Relaxed structures: Cd2SeTe

The amount of Sb in Cd2SeTe was varied, by putting it in place of one Te atom in cells of 32 and 16 atoms. In each cell the atoms and the lattice relaxed.

Sb substituting for Te in Cd2SeTe (P-4m2), 12.5% Sb, relaxed in PBEsol (VASP):
{"group": "I-42m", "cell": {"a": 12.568, "c": 12.593}, "sites": [["Cd", "8i", 0.1212, 0.1212, 0.6334], ["Cd", "8i", 0.1255, 0.1255, 0.1337], ["Cd", "16j", 0.1245, 0.374, 0.3666], ["Sb", "2b", 0, 0, 0.5], ["Se", "16j", 0.0004, 0.2505, 0.7512], ["Te", "2a", 0, 0, 0], ["Te", "4c", 0, 0.5, 0], ["Te", "8i", 0.2487, 0.2487, 0.5008]]}

Sb substituting for Te in Cd2SeTe (P-4m2), 25% Sb, relaxed in PBEsol (VASP):
{"group": "I-4m2", "cell": {"a": 8.728, "c": 13.019}, "sites": [["Cd", "8i", 0, 0.2423, 0.6349], ["Cd", "8i", 0, 0.2516, 0.1327], ["Sb", "2b", 0, 0, 0.5], ["Se", "8h", 0.2491, 0.2509, 0.25], ["Te", "2a", 0, 0, 0], ["Te", "4f", 0, 0.5, 0.5031]]}
